Y2Lu5GaN8 (P4/mmm)

Y2Lu5GaN8 was modelled from Y2Sc5InN8 (P4/mmm; itself made from YSc3N4 by substitution) by replacing In by Ga, then replacing Sc by Lu.

Method
We optimised the atoms and lattice with plane-wave PBEsol, keeping the symmetry. For comparison we relaxed it with the machine-learned potential PET-OMat-S and r2SCAN.

Computing times, on virtual CPUs of a shared Intel Xeon (Granite Rapids) server
Method | k-points | One run
PBEsol | 6×6×3 | 1.9 min on 1 CPU
r2SCAN | 6×6×3 | 1.7 min on 1 CPU
PET-OMat-S | n/a | under 1 s on 1 CPU
One run is the wall time to compute the 16-atom cell from scratch, at fixed geometry with those k-points, plus any analysis of its bands, orbitals and charges, which differs between methods.

A machine-learned potential finds that this structure, once disturbed, distorts and gains at least 12 meV per atom.

Structure
The crystal is tetragonal (P4/mmm). Its primitive cell in fractional coordinates:
a, b, c = 4.724, 4.724, 9.341 Å; α, β, γ = 90°, 90°, 90°
N 0.5 0 0
N 0 0 0.2517
N 0 0.5 0
N 0 0 0.7483
N 0 0.5 0.5
N 0.5 0.5 0.7615
N 0.5 0 0.5
N 0.5 0.5 0.2385
Lu 0.5 0 0.2449
Lu 0 0 0.5
Lu 0 0.5 0.2449
Lu 0 0.5 0.7551
Lu 0.5 0 0.7551
Y 0 0 0
Y 0.5 0.5 0.5
Ga 0.5 0.5 0

Y has 6 N at 2.35 to 2.44 Å; Lu has 6 N at 2.29 to 2.38 Å; Ga has 6 N at 2.23 to 2.36 Å.

Properties
Property | Method and value
Band gap (eV) | PBEsol gives 0.00, r2SCAN gives 0.51
Formation energy (eV/atom) | PBEsol gives −1.620, PET-OMat-S gives −1.610, r2SCAN gives −1.743
Volume per atom (Å³) | PBEsol gives 13.03, PET-OMat-S gives 13.44, r2SCAN gives 13.29
Bulk modulus (GPa) | PBEsol gives 179, PET-OMat-S gives 163, r2SCAN gives 181
Harmonic-mean electron mass (m_e) | r2SCAN gives 0.211
Harmonic-mean hole mass (m_e) | r2SCAN gives 0.31

It has no band gap in PBEsol.

Stability
At 0 K, PBEsol finds it unstable, with imaginary vibration at the zone centre (down to 206i cm⁻¹).